Relaxed structures: CsCuO

Films of CsCuO with (100) faces were cut to different thicknesses. Each has the bulk's composition, and bare surfaces. The in-plane lattice was held at the bulk's, and all atoms relaxed.

CsCuO (Cmcm), relaxed in PBEsol (GPAW):
{"group": "Cmcm", "cell": {"a": 5.908, "b": 10.386, "c": 4.968}, "sites": [["Cs", "4c", 0, 0.1878, 0.25], ["Cu", "4b", 0, 0.5, 0], ["O", "4c", 0, 0.3707, 0.75]]}

The (100) surface of CsCuO (Cmcm), 5.9 Å film, relaxed in PBEsol (GPAW):
12
Lattice="4.9682 0 0 0 10.3833 0 0 0 15.9551" pbc="T T F"
Cs 3.726 2.985 6.315
Cs 1.242 7.399 6.315
Cu 0 0 6.981
Cu 2.484 0 6.981
O 1.242 1.346 6.956
O 3.726 9.037 6.956
O 3.726 3.845 8.999
Cu 0 5.192 8.974
Cu 2.484 5.192 8.974
O 1.242 6.538 8.999
Cs 1.242 2.207 9.64
Cs 3.726 8.176 9.64

The (100) surface of CsCuO (Cmcm), 8.9 Å film, relaxed in PBEsol (GPAW):
18
Lattice="4.9682 0 0 0 10.3833 0 0 0 18.9103" pbc="T T F"
Cs 3.726 3.06 6.515
Cs 1.242 7.323 6.515
Cu 0 0 6.564
Cu 2.484 0 6.564
O 1.242 1.352 6.574
O 3.726 9.031 6.574
Cs 1.242 1.915 9.455
O 3.726 3.844 9.455
Cu 0 5.192 9.455
Cu 2.484 5.192 9.455
O 1.242 6.539 9.455
Cs 3.726 8.468 9.455
Cu 0 0 12.346
Cu 2.484 0 12.346
O 1.242 1.352 12.336
O 3.726 9.031 12.336
Cs 3.726 3.06 12.395
Cs 1.242 7.323 12.395

The (100) surface of CsCuO (Cmcm), 11.8 Å film, relaxed in PBEsol (GPAW):
24
Lattice="4.9682 0 0 0 10.3833 0 0 0 21.8654" pbc="T T F"
Cs 3.726 3.046 6.435
Cs 1.242 7.337 6.435
Cu 0 0 6.704
Cu 2.484 0 6.704
O 1.242 1.35 6.706
O 3.726 9.034 6.706
O 3.726 3.846 9.259
Cu 0 5.192 9.254
Cu 2.484 5.192 9.254
O 1.242 6.537 9.259
Cs 1.242 1.94 9.552
Cs 3.726 8.443 9.552
Cs 3.726 3.252 12.313
Cs 1.242 7.132 12.313
Cu 0 0 12.612
Cu 2.484 0 12.612
O 1.242 1.345 12.607
O 3.726 9.038 12.607
O 3.726 3.842 15.159
Cu 0 5.192 15.161
Cu 2.484 5.192 15.161
O 1.242 6.541 15.159
Cs 1.242 2.145 15.43
Cs 3.726 8.238 15.43
